Crystal record: Ti3Mo2 (C2/m)

Ti3Mo2 was modelled from W3Mo2 (C2/m; itself made from W by substitution) by replacing W by Ti.

We optimised the atoms and lattice with plane-wave LDA in VASP, keeping the symmetry. We then ran r2SCAN (Quantum ESPRESSO) on the result. For comparison we relaxed it with the machine-learned potential PET-OMat-S.

Computing times, on virtual CPUs of a shared server
Method | k-points | One run
LDA (VASP) | 9×9×13 | not given
r2SCAN (Quantum ESPRESSO) | 9×9×13 | 6.3 min on 12 CPUs
PET-OMat-S | n/a | under 1 s on 1 CPU
One run is the wall time to compute the 5-atom cell from scratch, at fixed geometry with those k-points, plus any analysis of its bands, orbitals and charges, which differs between methods.

The density of states is a broadened average over interpolated bands, and can be 20% or more from the value at the Fermi level itself.

data_Ti3Mo2
_symmetry_space_group_name_H-M 'C2/m'
_symmetry_Int_Tables_number 12
_cell_length_a 13.043
_cell_length_b 4.267
_cell_length_c 2.769
_cell_angle_alpha 90
_cell_angle_beta 100.01
_cell_angle_gamma 90
loop_
_atom_site_label
_atom_site_fract_x
_atom_site_fract_y
_atom_site_fract_z
Mo1 0.1002 0 0.4067
Ti1 0.3009 0 0.2521
Ti2 0 0.5 0

Formation energy (eV/atom): LDA gives −0.118, PET-OMat-S gives −0.085
Volume per atom (Å³): LDA gives 15.17, PET-OMat-S gives 16.18
Bulk modulus (GPa): PET-OMat-S gives 153
Density of states within 0.4 eV of E_F (states/eV per atom): LDA gives 1.17, r2SCAN gives 1.06

It has no band gap in LDA, and the states at the Fermi level are mainly Ti d and Mo d.

At 0 K, PET-OMat-S finds no imaginary vibration in a supercell of 80 atoms.